Relaxed structures: EuI2

Films of EuI2 were cut with (001) or (010) faces. Each has the bulk's composition, and bare surfaces. The in-plane lattice was held at the bulk's, and all atoms relaxed.

The (001) surface of EuI2 (Pbca), 8.1 Å film, spin-polarized, relaxed in PBEsol:
24
Lattice="7.7021 0 0 0 14.7632 0 0 0 20.2055" pbc="T T F"
I 5.181 2.842 6.821
I 6.372 10.223 6.821
Eu 2.43 1.502 7.198
Eu 1.421 8.883 7.198
I 3.708 6.828 7.809
I 0.143 14.21 7.809
I 7.513 6.537 8.338
I 4.04 13.918 8.338
I 1.164 3.058 9.49
I 2.687 10.439 9.49
Eu 5.999 1.415 9.617
Eu 5.554 8.797 9.617
Eu 2.148 5.967 10.588
Eu 1.703 13.348 10.588
I 5.015 4.324 10.715
I 6.538 11.706 10.715
I 3.662 0.845 11.868
I 0.189 8.227 11.868
I 7.559 0.554 12.397
I 3.994 7.935 12.397
Eu 6.281 5.88 13.008
Eu 5.272 13.261 13.008
I 1.33 4.54 13.384
I 2.521 11.921 13.384

The (001) surface of EuI2 (Pbca), 8.1 Å film, spin-polarized, relaxed in r2SCAN:
24
Lattice="7.8914 0 0 0 15.2653 0 0 0 20.2055" pbc="T T F"
I 5.252 2.937 6.757
I 6.585 10.57 6.757
Eu 2.492 1.52 7.148
Eu 1.454 9.153 7.148
I 3.792 7.096 7.808
I 0.154 14.728 7.808
I 7.687 6.792 8.314
I 4.15 14.424 8.314
I 1.181 3.193 9.406
I 2.765 10.826 9.406
Eu 6.141 1.508 9.601
Eu 5.696 9.141 9.601
Eu 2.196 6.125 10.605
Eu 1.75 13.757 10.605
I 5.127 4.44 10.8
I 6.71 12.072 10.8
I 3.742 0.841 11.891
I 0.204 8.474 11.891
I 7.737 0.537 12.397
I 4.1 8.17 12.397
Eu 6.438 6.113 13.058
Eu 5.399 13.745 13.058
I 1.306 4.696 13.449
I 2.64 12.328 13.449

The (010) surface of EuI2 (Pbca), 14.8 Å film, spin-polarized, relaxed in PBEsol:
24
Lattice="8.0766 0 0 0 7.7021 0 0 0 26.3291" pbc="T T F"
I 2.974 2.824 6.452
I 1.064 6.675 6.452
Eu 0.594 1.628 8.08
Eu 3.444 5.479 8.08
I 5.86 0.003 8.846
I 6.255 3.854 8.846
I 1.818 3.734 10.24
I 2.22 7.585 10.24
Eu 4.523 2.105 11.046
Eu 7.592 5.956 11.046
I 7.258 1.259 12.42
I 4.857 5.11 12.42
I 3.22 1.259 13.909
I 0.819 5.11 13.909
Eu 0.485 2.105 15.283
Eu 3.553 5.956 15.283
I 5.857 3.734 16.089
I 6.258 7.585 16.089
I 1.821 0.003 17.483
I 2.217 3.854 17.483
Eu 4.633 1.628 18.249
Eu 7.482 5.479 18.249
I 7.013 2.824 19.877
I 5.102 6.675 19.877

The (010) surface of EuI2 (Pbca), 14.8 Å film, spin-polarized, relaxed in r2SCAN:
24
Lattice="8.2206 0 0 0 7.8914 0 0 0 26.3291" pbc="T T F"
I 2.985 2.966 6.167
I 1.126 6.912 6.167
Eu 0.606 1.691 7.844
Eu 3.505 5.637 7.844
I 6.333 3.931 8.743
I 5.997 7.876 8.743
I 1.882 3.832 10.065
I 2.228 7.777 10.065
Eu 4.591 2.129 11.004
Eu 7.74 6.075 11.004
I 7.355 1.233 12.433
I 4.975 5.179 12.433
I 3.245 1.233 13.897
I 0.865 5.179 13.897
Eu 0.481 2.129 15.325
Eu 3.629 6.075 15.325
I 5.992 3.832 16.264
I 6.338 7.777 16.264
I 2.223 3.931 17.587
I 1.887 7.876 17.587
Eu 4.716 1.691 18.485
Eu 7.615 5.637 18.485
I 7.095 2.966 20.162
I 5.236 6.912 20.162
